Computed properties of BaNbIr6Si4 (P6/mmm)

BaNbIr6Si4 was built from BaZrIr6Si4 (P6/mmm; itself made from LaRu3Si2 by substitution) by replacing Zr by Nb.

Method
The geometry is from PBEsol (Quantum ESPRESSO, 45 Ry cutoff) under symmetry constraints. Values from the machine-learned potential MACE-MPA-0 follow a separate relaxation.

Computing times, on virtual CPUs of a shared server
Method | k-points | One run
PBEsol (Quantum ESPRESSO) | 7×7×5 | 1.7 min on 8 CPUs
SCAN (VASP) | 7×7×5 | not given
MACE-MPA-0 | n/a | 1.4 s on 1 CPU
One run is the wall time to compute the 12-atom cell from scratch, at fixed geometry with those k-points, plus any analysis of its bands, orbitals and charges, which differs between methods.

A machine-learned potential finds that this structure, once disturbed, distorts and gains at least 84 meV per atom. The density of states is a broadened average over interpolated bands, and can be 20% or more from the value at the Fermi level itself.

Structure
data_BaNbIr6Si4
_symmetry_space_group_name_H-M 'P6/mmm'
_symmetry_Int_Tables_number 191
_cell_length_a 5.509
_cell_length_b 5.509
_cell_length_c 7.363
_cell_angle_alpha 90
_cell_angle_beta 90
_cell_angle_gamma 120
loop_
_atom_site_label
_atom_site_fract_x
_atom_site_fract_y
_atom_site_fract_z
Si1 0.3333 0.6667 0
Si2 0.3333 0.6667 0.5
Nb1 0 0 0
Ba1 0 0 0.5
Ir1 0 0.5 0.2406

Properties
Formation energy (eV/atom): PBEsol gives −0.429, MACE-MPA-0 gives −0.380
Volume per atom (Å³): PBEsol gives 16.13, MACE-MPA-0 gives 16.49
Density of states within 0.4 eV of E_F (states/eV per atom): PBEsol gives 0.61

It has no band gap in PBEsol, and the states at the Fermi level are mainly Nb d and Ir d.

Stability
At 0 K, MACE-MPA-0 finds it unstable, with imaginary vibration at the zone centre (down to 98i cm⁻¹).